Relaxed structures: KP2BiS6

One point defect at a time was put into KP2BiS6: P vacancy (site 2 of 2); Bi vacancy. The perfect cell has 40 atoms. Its lattice was held, and the atoms relaxed.

A neutral P vacancy (site 2 of 2) in KP2BiS6 (P21), 40-atom cell, spin-polarized, relaxed in HSE06:
39
Lattice="-6.7126 7.6971 0.0333 -6.7126 -7.6971 0.0333 6.2935 0 9.9962" pbc="T T T"
K -5.369 0.132 0.041
S -4.592 3.375 0.227
S -4.865 -4.031 1.761
P -4.849 4.006 2.077
S -5.969 -2.394 2.164
S -6.247 5.423 2.354
S -0.615 1.541 2.456
S -7.292 1.629 2.542
S -3.187 4.574 3.13
S -4.111 -6.852 3.182
P -5.602 -5.468 3.191
S -4.12 0.887 3.314
P -5.579 2.311 3.333
S -2.857 -3.36 3.393
Bi -4.685 -2.127 4.673
S -7.975 -0.754 4.825
S -1.345 -0.695 4.888
Bi -4.901 5.653 4.938
Bi -2.201 -5.876 5.015
S -5.871 -4.521 4.992
Bi -2.203 1.83 5.188
S -5.867 3.149 5.193
P -1.534 6.118 6.648
S 2.728 0.661 6.74
S -3.015 4.676 6.676
S -2.994 -2.959 6.834
P -1.561 -1.525 6.768
S -3.946 0.788 6.933
S -6.588 -2.291 7.501
S 0.199 -2.146 7.507
S -0.972 -6.15 7.688
S -0.891 1.619 7.691
P 4.359 0.092 7.848
P -2.298 0.193 7.994
S 4.039 -0.574 9.68
S -2.586 -0.39 9.851
K -1.694 3.93 9.95
K -1.865 -3.782 9.971
K -5.894 -0.209 9.969

A neutral P vacancy (site 2 of 2) in KP2BiS6 (P21), 40-atom cell, spin-polarized, relaxed in PBEsol:
39
Lattice="-6.5594 7.3077 0.0454 -6.5594 -7.3077 0.0454 6.1309 0 9.9119" pbc="T T T"
S -4.504 3.209 0.196
S -4.832 -3.767 1.78
P -4.717 3.805 2.076
S -6.002 -2.191 2.227
S -0.709 1.35 2.399
S -6.12 5.231 2.363
S -7.235 1.468 2.482
S -3.044 4.357 3.144
S -3.985 -6.585 3.162
P -5.544 -5.27 3.183
S -4.013 0.698 3.256
P -5.508 2.111 3.296
S -2.849 -3.026 3.385
Bi -4.776 -1.767 4.753
S -7.69 -0.734 4.797
S -1.168 -0.721 4.848
Bi -4.844 5.601 4.925
Bi -2.109 -5.218 4.972
S -5.827 -4.352 5.002
Bi -2.091 1.951 5.1
S -5.808 2.946 5.162
S -2.966 4.335 6.64
P -1.43 5.739 6.591
P -1.458 -1.552 6.717
S 2.629 0.669 6.673
S -2.95 -2.96 6.778
S -3.914 0.72 6.807
S -6.326 -2.285 7.488
S 0.293 -2.175 7.499
S -0.858 1.609 7.611
S -0.895 -5.756 7.66
P 4.276 0.094 7.778
P -2.266 0.167 7.901
S 3.961 -0.573 9.626
S -2.531 -0.385 9.785
K -5.738 -0.183 9.875
K 0.889 0.084 9.909
K -1.722 3.664 9.947
K -1.851 -3.648 9.953

A neutral P vacancy (site 2 of 2) in KP2BiS6 (P21), 40-atom cell, spin-polarized, relaxed in r2SCAN:
39
Lattice="-6.6917 7.5158 0.0046 -6.6917 -7.5158 0.0046 6.3166 0 9.9568" pbc="T T T"
K -8.034 3.817 0.012
S -4.555 3.305 0.145
S -4.873 -3.904 1.678
P -4.795 3.917 2.004
S -5.983 -2.28 2.113
S -6.202 5.331 2.297
S -0.61 1.434 2.372
S -7.257 1.538 2.438
S -4.058 -6.725 3.116
P -5.593 -5.386 3.112
S -3.127 4.49 3.062
S -4.06 0.801 3.241
S -2.837 -3.211 3.329
P -5.545 2.208 3.251
Bi -4.713 -1.982 4.636
S -7.868 -0.75 4.771
S -5.882 -4.445 4.917
S -1.223 -0.695 4.876
Bi -4.881 5.603 4.878
Bi -2.15 -5.594 4.964
S -5.86 3.042 5.113
Bi -2.149 1.883 5.163
S -2.994 4.518 6.635
P -1.476 5.939 6.613
P -1.5 -1.542 6.74
S 2.735 0.684 6.738
S -2.964 -2.958 6.779
S -3.929 0.761 6.884
S -6.526 -2.3 7.47
S 0.244 -2.171 7.519
S -0.925 -5.963 7.666
S -0.877 1.625 7.666
P 4.375 0.101 7.844
P -2.277 0.178 7.959
S 4.051 -0.564 9.68
S -2.56 -0.398 9.821
K -5.822 -0.167 9.848
K -1.801 -3.708 9.943
K 0.961 0.134 9.914

A neutral Bi vacancy in KP2BiS6 (P21), 40-atom cell, spin-polarized, relaxed in HSE06:
39
Lattice="-6.7126 7.6971 0.0333 -6.7126 -7.6971 0.0333 6.2935 0 9.9962" pbc="T T T"
K -5.219 -0.1 0.067
S -4.383 -4.827 0.19
K -7.902 -3.701 0.228
S -4.793 3.483 0.176
P -4.52 -4.146 2.029
P -5.073 4.099 2.019
S -6.337 5.676 2.263
S -5.401 -2.446 2.415
S -8.058 2.234 2.384
S -0.543 1.52 2.478
S -2.565 -3.823 2.92
S -5.234 0.816 3.119
P -6.118 2.543 3.231
S -3.426 4.499 3.151
P -5.499 -5.695 3.343
S -10.79 0.542 3.424
Bi -5.156 5.96 4.69
S -1.25 -0.8 4.935
S -7.903 -0.473 4.989
S -6.319 3.373 5.086
S -5.793 -4.847 5.163
Bi -1.629 1.85 5.32
Bi -2.278 -5.385 5.747
S -2.942 4.753 6.589
P -1.595 6.231 6.662
P -1.465 -1.634 6.843
S -2.988 -2.987 6.91
S -3.819 0.792 6.984
S 2.701 0.8 7.137
S -6.46 -1.981 7.238
S 0.278 -2.24 7.577
S -0.725 1.458 7.758
S -0.951 -6.09 7.914
P -2.26 0.103 8.026
P 4.383 0.088 8.054
K -1.837 3.916 9.569
S 4.241 -0.646 9.867
S -2.406 -0.481 9.903
K -5.597 -0.177 9.942

A neutral Bi vacancy in KP2BiS6 (P21), 40-atom cell, spin-polarized, relaxed in PBEsol:
39
Lattice="-6.5594 7.3077 0.0454 -6.5594 -7.3077 0.0454 6.1309 0 9.9119" pbc="T T T"
S -4.303 -4.547 0.039
K -5.149 0.048 0.042
K -7.783 -3.521 0.177
S -4.543 3.293 0.246
P -4.413 -3.898 1.898
P -4.821 3.934 2.102
S -5.247 -2.165 2.319
S -6.149 5.445 2.335
S -0.61 1.412 2.366
S -7.788 2.02 2.445
S -2.455 -3.573 2.819
S -4.932 0.647 3.247
S -3.171 4.336 3.239
P -5.438 -5.357 3.267
P -5.854 2.375 3.326
S -10.508 0.537 3.416
Bi 1.561 -1.59 4.887
S -1.215 -0.762 4.865
S -7.848 -0.584 4.903
S -5.713 -4.404 5.042
Bi -1.79 1.966 5.206
S -6.133 3.172 5.194
Bi -2.32 -5.233 5.517
S -2.952 4.33 6.63
P -1.485 5.769 6.638
S -3.062 -2.867 6.849
P -1.511 -1.567 6.769
S -3.847 0.858 6.898
S 2.522 0.653 7
S -6.333 -2.21 7.435
S 0.24 -2.173 7.568
S -0.708 1.534 7.603
S -0.961 -5.759 7.797
P -2.243 0.2 7.938
P 4.248 0.023 7.973
K -1.704 3.693 9.639
S 4.057 -0.622 9.825
S -2.384 -0.343 9.841
K -5.555 -0.235 9.818

A neutral Bi vacancy in KP2BiS6 (P21), 40-atom cell, spin-polarized, relaxed in r2SCAN:
39
Lattice="-6.6917 7.5158 0.0046 -6.6917 -7.5158 0.0046 6.3166 0 9.9568" pbc="T T T"
K -5.266 -0.02 0.014
S -4.308 -4.677 0.053
K -7.916 -3.609 0.185
S -4.658 3.328 0.168
P -4.471 -4.013 1.894
P -4.941 3.981 2.004
S -6.24 5.535 2.212
S -5.354 -2.314 2.295
S -7.955 2.147 2.343
S -0.521 1.476 2.368
S -2.51 -3.693 2.83
S -3.3 4.405 3.137
P -5.48 -5.529 3.231
S -5.158 0.703 3.165
P -6.021 2.448 3.235
S -10.723 0.54 3.312
Bi -5.121 5.869 4.708
S -1.205 -0.776 4.894
S -7.922 -0.552 4.882
S -5.771 -4.64 5.036
S -6.251 3.275 5.088
Bi -1.68 1.948 5.274
Bi -2.288 -5.281 5.637
S -2.899 4.532 6.575
P -1.501 5.996 6.637
P -1.466 -1.598 6.805
S -3.02 -2.915 6.853
S -3.837 0.823 6.926
S 2.671 0.721 7.08
S -6.43 -2.109 7.343
S 0.258 -2.215 7.592
S -0.725 1.506 7.696
S -0.953 -5.944 7.848
P 4.366 0.046 8.03
P -2.265 0.15 7.979
K -1.674 3.866 9.6
K -5.6 -0.144 9.811
S 4.181 -0.633 9.861
S -2.417 -0.429 9.859
